Relaxed structures: CaCuIn2

In CaCuIn2, one Ca atom in 8 was replaced by Sr or Zr. All runs used one cell of 32 atoms, in which the atoms and the lattice relaxed.

CaCuIn2 (Cmcm), relaxed in r2SCAN:
{"group": "Cmcm", "cell": {"a": 4.431, "b": 10.758, "c": 7.417}, "sites": [["Ca", "4c", 0, 0.0667, 0.25], ["Cu", "4c", 0, 0.2158, 0.75], ["In", "8f", 0, 0.3559, 0.0513]]}

CaCuIn2 (Cmcm), relaxed in PBEsol:
{"group": "Cmcm", "cell": {"a": 4.394, "b": 10.634, "c": 7.361}, "sites": [["Ca", "4c", 0, 0.0674, 0.25], ["Cu", "4c", 0, 0.2155, 0.75], ["In", "8f", 0, 0.3571, 0.0507]]}

CaCuIn2 (Cmcm), relaxed in HSE06:
{"group": "Cmcm", "cell": {"a": 4.487, "b": 10.77, "c": 7.471}, "sites": [["Ca", "4c", 0, 0.0675, 0.25], ["Cu", "4c", 0, 0.2161, 0.75], ["In", "8f", 0, 0.3567, 0.052]]}

Sr substituting for Ca in CaCuIn2 (Cmcm), 1 in 8, relaxed in r2SCAN:
{"group": "Fmm2", "cell": {"a": 8.883, "b": 14.88, "c": 21.662}, "sites": [["Ca", "4a", 0, 0, 0.0921], ["Ca", "8b", 0.25, 0.25, 0.4077], ["Ca", "8c", 0, 0.2499, 0.1583], ["Ca", "8d", 0.2491, 0, 0.8421], ["Cu", "4a", 0, 0, 0.2337], ["Cu", "4a", 0, 0, 0.7365], ["Cu", "8b", 0.25, 0.25, 0.2675], ["Cu", "8c", 0, 0.2472, 0.5165], ["Cu", "8d", 0.2475, 0, 0.9817], ["In", "8c", 0, 0.0989, 0.4456], ["In", "8c", 0, 0.1001, 0.9467], ["In", "8c", 0, 0.1505, 0.3031], ["In", "8c", 0, 0.1513, 0.8036], ["In", "16e", 0.2453, 0.1515, 0.0513], ["In", "16e", 0.2485, 0.0996, 0.1987], ["Sr", "4a", 0, 0, 0.5924]]}

Sr substituting for Ca in CaCuIn2 (Cmcm), 1 in 8, relaxed in PBEsol:
{"group": "Fmm2", "cell": {"a": 8.811, "b": 14.76, "c": 21.389}, "sites": [["Ca", "4a", 0, 0, 0.0917], ["Ca", "8b", 0.25, 0.25, 0.4082], ["Ca", "8c", 0, 0.25, 0.1587], ["Ca", "8d", 0.2491, 0, 0.8416], ["Cu", "4a", 0, 0, 0.2333], ["Cu", "4a", 0, 0, 0.7359], ["Cu", "8b", 0.25, 0.25, 0.2677], ["Cu", "8c", 0, 0.2473, 0.5168], ["Cu", "8d", 0.2477, 0, 0.9815], ["In", "8c", 0, 0.0992, 0.4451], ["In", "8c", 0, 0.1004, 0.9462], ["In", "8c", 0, 0.1502, 0.3036], ["In", "8c", 0, 0.151, 0.8041], ["In", "16e", 0.2454, 0.1512, 0.0522], ["In", "16e", 0.2486, 0.0999, 0.1978], ["Sr", "4a", 0, 0, 0.5919]]}

Sr substituting for Ca in CaCuIn2 (Cmcm), 1 in 8, relaxed in HSE06:
{"group": "Fmm2", "cell": {"a": 8.999, "b": 14.985, "c": 21.668}, "sites": [["Ca", "4a", 0, 0, 0.0915], ["Ca", "8b", 0.25, 0.25, 0.4082], ["Ca", "8c", 0, 0.25, 0.6589], ["Ca", "8d", 0.2489, 0, 0.8417], ["Cu", "4a", 0, 0, 0.2337], ["Cu", "4a", 0, 0, 0.7364], ["Cu", "8b", 0.25, 0.25, 0.2673], ["Cu", "8c", 0, 0.2472, 0.5165], ["Cu", "8d", 0.2475, 0, 0.9819], ["In", "8c", 0, 0.0986, 0.4451], ["In", "8c", 0, 0.0998, 0.9465], ["In", "8c", 0, 0.1509, 0.3034], ["In", "8c", 0, 0.1515, 0.804], ["In", "16e", 0.2455, 0.1518, 0.0518], ["In", "16e", 0.2484, 0.0993, 0.1982], ["Sr", "4a", 0, 0, 0.5918]]}

Zr substituting for Ca in CaCuIn2 (Cmcm), 1 in 8, relaxed in r2SCAN:
{"group": "Fmm2", "cell": {"a": 8.837, "b": 14.684, "c": 21.362}, "sites": [["Ca", "4a", 0, 0, 0.0905], ["Ca", "8b", 0.25, 0.25, 0.4096], ["Ca", "8c", 0, 0.2491, 0.6595], ["Ca", "8d", 0.2492, 0, 0.341], ["Cu", "4a", 0, 0, 0.2318], ["Cu", "4a", 0, 0, 0.7234], ["Cu", "8b", 0.25, 0.25, 0.2674], ["Cu", "8c", 0, 0.2455, 0.0191], ["Cu", "8d", 0.2456, 0, 0.4847], ["In", "8c", 0, 0.0983, 0.9468], ["In", "8c", 0, 0.1003, 0.448], ["In", "8c", 0, 0.1493, 0.8021], ["In", "8c", 0, 0.1508, 0.3035], ["In", "16e", 0.2414, 0.1487, 0.556], ["In", "16e", 0.2486, 0.099, 0.6949], ["Zr", "4a", 0, 0, 0.5875]]}

Zr substituting for Ca in CaCuIn2 (Cmcm), 1 in 8, relaxed in PBEsol:
{"group": "Fmm2", "cell": {"a": 8.753, "b": 14.588, "c": 21.135}, "sites": [["Ca", "4a", 0, 0, 0.0902], ["Ca", "8b", 0.25, 0.25, 0.4097], ["Ca", "8c", 0, 0.2492, 0.6598], ["Ca", "8d", 0.2491, 0, 0.3409], ["Cu", "4a", 0, 0, 0.2317], ["Cu", "4a", 0, 0, 0.7238], ["Cu", "8b", 0.25, 0.25, 0.2674], ["Cu", "8c", 0, 0.2454, 0.0192], ["Cu", "8d", 0.2457, 0, 0.4846], ["In", "8c", 0, 0.0985, 0.9462], ["In", "8c", 0, 0.1006, 0.4476], ["In", "8c", 0, 0.149, 0.8027], ["In", "8c", 0, 0.1504, 0.304], ["In", "16e", 0.2415, 0.1487, 0.5561], ["In", "16e", 0.2486, 0.0992, 0.6945], ["Zr", "4a", 0, 0, 0.5877]]}

Zr substituting for Ca in CaCuIn2 (Cmcm), 1 in 8, relaxed in HSE06:
{"group": "Fmm2", "cell": {"a": 8.943, "b": 14.744, "c": 21.415}, "sites": [["Ca", "4a", 0, 0, 0.09], ["Ca", "8b", 0.25, 0.25, 0.4101], ["Ca", "8c", 0, 0.2499, 0.1601], ["Ca", "8d", 0.2491, 0, 0.3405], ["Cu", "4a", 0, 0, 0.2317], ["Cu", "4a", 0, 0, 0.7235], ["Cu", "8b", 0.25, 0.25, 0.2674], ["Cu", "8c", 0, 0.2447, 0.0195], ["Cu", "8d", 0.2463, 0, 0.4845], ["In", "8c", 0, 0.098, 0.9461], ["In", "8c", 0, 0.1001, 0.4479], ["In", "8c", 0, 0.1497, 0.8026], ["In", "8c", 0, 0.1508, 0.3044], ["In", "16e", 0.2399, 0.1487, 0.5565], ["In", "16e", 0.2472, 0.0985, 0.6943], ["Zr", "4a", 0, 0, 0.5861]]}
